Relaxed structures: SnZnCrSe4

In SnZnCrSe4, one Sn atom in 4 was replaced by In, Sb or Pb. All runs used one cell of 28 atoms, in which the atoms and the lattice relaxed.

SnZnCrSe4 (Imma), spin-polarized, relaxed in r2SCAN:
{"group": "Imma", "cell": {"a": 7.706, "b": 7.717, "c": 10.973}, "sites": [["Cr", "4a", 0, 0, 0], ["Se", "8h", 0, 0.0047, 0.2324], ["Se", "8i", 0.2268, 0.25, 0.0009], ["Sn", "4d", 0.25, 0.25, 0.75], ["Zn", "4e", 0, 0.25, 0.3783]]}

SnZnCrSe4 (Imma), spin-polarized, relaxed in PBEsol:
{"group": "Imma", "cell": {"a": 7.592, "b": 7.607, "c": 10.914}, "sites": [["Cr", "4c", 0.25, 0.25, 0.25], ["Se", "8h", 0, 0.0275, 0.2509], ["Se", "8i", 0.2421, 0.25, 0.4767], ["Sn", "4a", 0, 0, 0], ["Zn", "4e", 0, 0.25, 0.6268]]}

SnZnCrSe4 (Imma), spin-polarized, relaxed in HSE06 (doubtful: the cells may be in different spin or electronic states, so their differences needn't come from the stated change):
{"group": "Imma", "cell": {"a": 7.786, "b": 7.801, "c": 10.804}, "sites": [["Cr", "4a", 0, 0, 0], ["Se", "8h", 0, 0.0013, 0.7645], ["Se", "8i", 0.226, 0.25, 0.0017], ["Sn", "4d", 0.25, 0.25, 0.75], ["Zn", "4e", 0, 0.25, 0.3813]]}

In substituting for Sn in SnZnCrSe4 (Imma), 1 in 4, spin-polarized, relaxed in r2SCAN:
{"group": "P2/m", "cell": {"a": 7.708, "b": 7.695, "c": 10.952, "beta": 90.05}, "sites": [["Cr", "4o", 0.2503, 0.25, 0.2494], ["In", "1d", 0.5, 0, 0], ["Se", "2m", 0.0221, 0, 0.2497], ["Se", "2m", 0.4777, 0, 0.2475], ["Se", "2n", 0.025, 0.5, 0.2473], ["Se", "2n", 0.4777, 0.5, 0.2478], ["Se", "4o", 0.2506, 0.2499, 0.0157], ["Se", "4o", 0.2514, 0.244, 0.4817], ["Sn", "1a", 0, 0, 0], ["Sn", "1f", 0, 0.5, 0.5], ["Sn", "1h", 0.5, 0.5, 0.5], ["Zn", "2m", 0.2539, 0, 0.629], ["Zn", "2n", 0.2475, 0.5, 0.874]]}

In substituting for Sn in SnZnCrSe4 (Imma), 1 in 4, spin-polarized, relaxed in PBEsol:
{"group": "P2/m", "cell": {"a": 7.606, "b": 7.58, "c": 10.903, "beta": 90.09}, "sites": [["Cr", "4o", 0.2503, 0.2507, 0.75], ["In", "1d", 0.5, 0, 0], ["Se", "2m", 0.0274, 0, 0.7496], ["Se", "2m", 0.4758, 0, 0.7522], ["Se", "2n", 0.0289, 0.5, 0.7524], ["Se", "2n", 0.4734, 0.5, 0.7514], ["Se", "4o", 0.2513, 0.2412, 0.5241], ["Se", "4o", 0.2523, 0.2535, 0.9792], ["Sn", "1a", 0, 0, 0], ["Sn", "1f", 0, 0.5, 0.5], ["Sn", "1h", 0.5, 0.5, 0.5], ["Zn", "2m", 0.2526, 0, 0.3727], ["Zn", "2n", 0.2479, 0.5, 0.1245]]}

In substituting for Sn in SnZnCrSe4 (Imma), 1 in 4, spin-polarized, relaxed in HSE06 (doubtful: the cells may be in different spin or electronic states, so their differences needn't come from the stated change):
{"group": "P2/m", "cell": {"a": 7.716, "b": 7.721, "c": 10.952, "beta": 90.2}, "sites": [["Cr", "4o", 0.2504, 0.2497, 0.2491], ["In", "1d", 0.5, 0, 0], ["Se", "2m", 0.0226, 0, 0.2483], ["Se", "2m", 0.4767, 0, 0.2467], ["Se", "2n", 0.0272, 0.5, 0.2466], ["Se", "2n", 0.4762, 0.5, 0.2472], ["Se", "4o", 0.2496, 0.247, 0.0157], ["Se", "4o", 0.252, 0.2448, 0.4803], ["Sn", "1a", 0, 0, 0], ["Sn", "1f", 0, 0.5, 0.5], ["Sn", "1h", 0.5, 0.5, 0.5], ["Zn", "2m", 0.2544, 0, 0.627], ["Zn", "2n", 0.247, 0.5, 0.8745]]}

Sb substituting for Sn in SnZnCrSe4 (Imma), 1 in 4, spin-polarized, relaxed in r2SCAN:
{"group": "P2/m", "cell": {"a": 7.73, "b": 7.741, "c": 10.973, "beta": 90.03}, "sites": [["Cr", "4o", 0.2493, 0.2503, 0.7491], ["Sb", "1d", 0.5, 0, 0], ["Se", "2m", 0.0242, 0, 0.7495], ["Se", "2m", 0.4765, 0, 0.7439], ["Se", "2n", 0.0219, 0.5, 0.7491], ["Se", "2n", 0.4748, 0.5, 0.7513], ["Se", "4o", 0.245, 0.257, 0.9829], ["Se", "4o", 0.2479, 0.2471, 0.5164], ["Sn", "1a", 0, 0, 0], ["Sn", "1f", 0, 0.5, 0.5], ["Sn", "1h", 0.5, 0.5, 0.5], ["Zn", "2m", 0.2484, 0, 0.3713], ["Zn", "2n", 0.2508, 0.5, 0.1299]]}

Sb substituting for Sn in SnZnCrSe4 (Imma), 1 in 4, spin-polarized, relaxed in PBEsol:
{"group": "P2/m", "cell": {"a": 7.617, "b": 7.622, "c": 10.918, "beta": 90.2}, "sites": [["Cr", "4o", 0.2505, 0.2507, 0.7494], ["Sb", "1d", 0.5, 0, 0], ["Se", "2m", 0.03, 0, 0.7486], ["Se", "2m", 0.4746, 0, 0.7454], ["Se", "2n", 0.0287, 0.5, 0.7509], ["Se", "2n", 0.4722, 0.5, 0.7505], ["Se", "4o", 0.248, 0.26, 0.9776], ["Se", "4o", 0.2502, 0.2431, 0.523], ["Sn", "1a", 0, 0, 0], ["Sn", "1f", 0, 0.5, 0.5], ["Sn", "1h", 0.5, 0.5, 0.5], ["Zn", "2m", 0.2475, 0, 0.374], ["Zn", "2n", 0.2493, 0.5, 0.1286]]}

Sb substituting for Sn in SnZnCrSe4 (Imma), 1 in 4, spin-polarized, relaxed in HSE06 (doubtful: the cells may be in different spin or electronic states, so their differences needn't come from the stated change):
{"group": "P2/m", "cell": {"a": 7.829, "b": 7.817, "c": 10.8, "beta": 90.12}, "sites": [["Cr", "4o", 0.2499, 0.2504, 0.7495], ["Sb", "1d", 0.5, 0, 0], ["Se", "2m", 0.0255, 0, 0.7512], ["Se", "2m", 0.4755, 0, 0.7395], ["Se", "2n", 0.0216, 0.5, 0.7476], ["Se", "2n", 0.4724, 0.5, 0.7553], ["Se", "4o", 0.2414, 0.2502, 0.9861], ["Se", "4o", 0.2427, 0.2534, 0.514], ["Sn", "1a", 0, 0, 0], ["Sn", "1f", 0, 0.5, 0.5], ["Sn", "1h", 0.5, 0.5, 0.5], ["Zn", "2m", 0.2469, 0, 0.3683], ["Zn", "2n", 0.2507, 0.5, 0.1333]]}

Pb substituting for Sn in SnZnCrSe4 (Imma), 1 in 4, spin-polarized, relaxed in r2SCAN:
{"group": "P2/m", "cell": {"a": 7.77, "b": 7.739, "c": 10.973, "beta": 90.13}, "sites": [["Cr", "4o", 0.248, 0.2511, 0.252], ["Pb", "1d", 0.5, 0, 0], ["Se", "2m", 0.0213, 0, 0.2495], ["Se", "2m", 0.4692, 0, 0.2669], ["Se", "2n", 0.021, 0.5, 0.2552], ["Se", "2n", 0.4742, 0.5, 0.2466], ["Se", "4o", 0.2333, 0.2604, 0.0202], ["Se", "4o", 0.2428, 0.25, 0.4843], ["Sn", "1a", 0, 0, 0], ["Sn", "1f", 0, 0.5, 0.5], ["Sn", "1h", 0.5, 0.5, 0.5], ["Zn", "2m", 0.2512, 0, 0.6285], ["Zn", "2n", 0.2484, 0.5, 0.8737]]}

Pb substituting for Sn in SnZnCrSe4 (Imma), 1 in 4, spin-polarized, relaxed in PBEsol:
{"group": "P2/m", "cell": {"a": 7.636, "b": 7.631, "c": 10.946, "beta": 90.07}, "sites": [["Cr", "4o", 0.2478, 0.2512, 0.2515], ["Pb", "1d", 0.5, 0, 0], ["Se", "2m", 0.0254, 0, 0.2507], ["Se", "2m", 0.4675, 0, 0.2623], ["Se", "2n", 0.0242, 0.5, 0.2529], ["Se", "2n", 0.4711, 0.5, 0.2486], ["Se", "4o", 0.2375, 0.2639, 0.0251], ["Se", "4o", 0.2464, 0.2452, 0.4787], ["Sn", "1a", 0, 0, 0], ["Sn", "1f", 0, 0.5, 0.5], ["Sn", "1h", 0.5, 0.5, 0.5], ["Zn", "2m", 0.2515, 0, 0.6265], ["Zn", "2n", 0.2499, 0.5, 0.874]]}

Pb substituting for Sn in SnZnCrSe4 (Imma), 1 in 4, spin-polarized, relaxed in HSE06 (doubtful: the cells may be in different spin or electronic states, so their differences needn't come from the stated change):
{"group": "P2/m", "cell": {"a": 7.798, "b": 7.75, "c": 10.978, "beta": 90.2}, "sites": [["Cr", "4o", 0.2473, 0.2509, 0.2522], ["Pb", "1d", 0.5, 0, 0], ["Se", "2m", 0.0217, 0, 0.2478], ["Se", "2m", 0.4668, 0, 0.2684], ["Se", "2n", 0.0213, 0.5, 0.2563], ["Se", "2n", 0.4708, 0.5, 0.2446], ["Se", "4o", 0.2306, 0.2577, 0.0207], ["Se", "4o", 0.24, 0.2515, 0.4836], ["Sn", "1a", 0, 0, 0], ["Sn", "1f", 0, 0.5, 0.5], ["Sn", "1h", 0.5, 0.5, 0.5], ["Zn", "2m", 0.2513, 0, 0.6275], ["Zn", "2n", 0.2494, 0.5, 0.8747]]}
